HfRuN2 (Pmma)

This crystal was built from HfMoN2 (Pmma; itself made from HfN by substitution) by replacing Mo by Ru.

How was it computed?
The geometry is from r2SCAN (our DFT code, 500 eV cutoff) under symmetry constraints. Single-point runs followed with the hybrid HSE06 (our DFT code). Values from PBEsol (our DFT code) and the machine-learned potential PET-OMAD-S follow a separate relaxation.

Computing times, on virtual CPUs of a shared AMD EPYC server
Method | k-points | One run
r2SCAN (our DFT code) | 7×12×7 | 67 s on 1 CPU
PBEsol (our DFT code) | 7×12×7 | 29 s on 1 CPU
mBEEF (VASP) | 7×12×7 | not given
r2SCAN+SOC (our DFT code) | 7×12×7 | 92 s on 2 CPUs
HSE06 (our DFT code) | 6×10×6 | 86 s on 4 CPUs
PET-OMAD-S | n/a | under 1 s on 1 CPU
One run is the wall time to compute the 8-atom cell from scratch, at fixed geometry with those k-points, plus any analysis of its bands, orbitals and charges, which differs between methods.

A machine-learned potential finds that this structure, once disturbed, distorts and gains at least 49 meV per atom. HSE06 tends to make a metal's bands too wide and its moments too large, so a GGA is often nearer to measurement. The density of states is a broadened average over interpolated bands, and can be 20% or more from the value at the Fermi level itself.

Where are the atoms?
The crystal is orthorhombic (Pmma). Its primitive cell in extended XYZ format, in Å:
8
Lattice="5.5112 0 0 0 3.0231 0 0 0 5.1594" pbc="T T T"
N 0 1.512 0
N 2.756 1.512 0
N 0 0 2.58
N 2.756 0 2.58
Ru 1.378 0 4.391
Ru 4.133 0 0.768
Hf 4.133 1.512 3.434
Hf 1.378 1.512 1.726

What does the calculation predict?
Method | Formation energy (eV/atom) | Volume per atom (Å³) | Bulk modulus (GPa) | Density of states at E_F (states/eV per atom)
r2SCAN | −0.690 | 10.75 | n/a | 0.42
HSE06 | n/a | n/a | n/a | 0.29
PBEsol | −0.680 | 10.54 | n/a | 0.51
PET-OMAD-S | −0.702 | 10.51 | 278 | n/a

It has no band gap in r2SCAN, and the states at the Fermi level are mainly Ru d. It has none in HSE06 either. In ABINIT, PBEsol gives a formation energy of −0.738 eV/atom (while in our DFT code it gives −0.680 eV/atom).

What is known of its stability?
At 0 K, PBEsol finds it unstable, with imaginary vibration at the zone centre (down to 41i cm⁻¹).